B8As4Bi3Sb (I-4m2)

B8As4Bi3Sb was built from B2AsSb (P-4m2; itself made from BAs by substitution) by replacing 75% of the Sb by Bi in an ordered pattern.

How was it computed?
We optimised the atoms and lattice with plane-wave PBE in GPAW, keeping the symmetry. For comparison we relaxed it with the machine-learned potential PET-OMat-S.

Computing times, on virtual CPUs of a shared server
Method | k-points | One run
PBE (GPAW) | 5×5×5 | 3.7 min on 2 CPUs
PET-OMat-S | n/a | under 1 s on 1 CPU
One run is the wall time to compute the 16-atom cell from scratch, at fixed geometry with those k-points, plus any analysis of its bands, orbitals and charges, which differs between methods.

Spin-orbit coupling is left out of the properties listed below, though the crystal holds Bi.

Where are the atoms?
data_B8As4Bi3Sb
_symmetry_space_group_name_H-M 'I-4m2'
_symmetry_Int_Tables_number 119
_cell_length_a 7.23
_cell_length_b 7.23
_cell_length_c 10.328
_cell_angle_alpha 90
_cell_angle_beta 90
_cell_angle_gamma 90
loop_
_atom_site_label
_atom_site_fract_x
_atom_site_fract_y
_atom_site_fract_z
B1 0 0.2498 0.1096
B2 0.2552 0 0.3869
As1 0.2494 0.2494 0
Bi1 0 0.5 0.25
Bi2 0 0 0.2496
Sb1 0.5 0 0.25

Bi has 4 B at 2.31 to 2.33 Å.

What is known of its stability?
At 0 K, PET-OMat-S finds no imaginary vibration at the zone centre. In PBE it is unstable against its elements.

What does the calculation predict?
Band gap (eV): PBE gives 0.54
Formation energy (eV/atom): PBE gives 0.426, PET-OMat-S gives 0.460
Volume per atom (Å³): PBE gives 16.87, PET-OMat-S gives 17.00
Bulk modulus (GPa): PET-OMat-S gives 101
Harmonic-mean electron mass (m_e): PBE gives 0.288
Harmonic-mean hole mass (m_e): PBE gives 0.19

In PBE the gap is direct in this ordered cell; the valence edge is mainly B p and Bi p; the conduction edge is mainly Bi s and B p.